Crystal record: PtTeSe3S (P1)

PtTeSe3S was built from PtTeSe4 (P-1) by replacing 25% of the Se by S in an ordered pattern.

How was it computed?
The geometry is from r2SCAN+rVV10 (our DFT code, 500 eV cutoff). Single-point runs followed with the hybrid HSE06 (our DFT code) and the hybrid B1WC (VASP). Values from rVV10 (our DFT code) follow a separate relaxation.

Computing times, on virtual CPUs of a shared AMD EPYC server
Method | k-points | One run
r2SCAN+rVV10 (our DFT code) | 4×4×4 | 2 min on 2 CPUs
rVV10 (our DFT code) | 4×4×4 | 2.6 min on 1 CPU
r2SCAN (our DFT code) | 4×4×4 | 1.9 min on 1 CPU
B1WC (VASP) | 3×2×2 | not given
HSE06 (our DFT code) | 3×2×2 | 1.9 min on 1 CPU
One run is the wall time to compute the 12-atom cell from scratch, at fixed geometry with those k-points, plus any analysis of its bands, orbitals and charges, which differs between methods.

The B1WC k-mesh misses a band edge, which was reached by a step of 0.32 eV along the r2SCAN+rVV10 bands. Spin-orbit coupling is left out of the properties listed below, though the crystal holds Pt and Te. The formation energy's elemental references include the S8 molecule. B1WC is a global hybrid on the Wu-Cohen GGA, made for ferroelectric oxides.

Where are the atoms?
The crystal is triclinic, P1 (No. 1), with a = 6.269 Å, b = 7.518 Å, c = 7.525 Å, α = 119.9°, β = 90.5°, γ = 107.4°. Its sites are S (0.243, 0.229, 0.342), (0.778, 0.742, 0.095); Se (0.274, 0.744, 0.348), (0.729, 0.262, 0.651), (0.734, 0.755, 0.651), (0.752, 0.237, 0.095), (0.239, 0.264, 0.908), (0.251, 0.768, 0.911); Te (0.000, 0.998, 0.494), (0.002, 0.499, 0.500); Pt (0.999, 0.999, 0.004), (0.999, 0.504, 0.001).

What is known of its stability?
At 0 K, rVV10 finds no imaginary vibration at the zone centre.

What does the calculation predict?
Property | r2SCAN+rVV10 | HSE06 | rVV10 | B1WC
Band gap (eV) | 0.18 | 0.51 | 0.04 | 0.76
Formation energy (eV/atom) | −0.169 | n/a | −0.134 | n/a
Volume per atom (Å³) | 24.00 | n/a | 24.92 | n/a
Bulk modulus (GPa) | 36 | n/a | 37 | n/a
Shear modulus (GPa) | 17 | n/a | 14 | n/a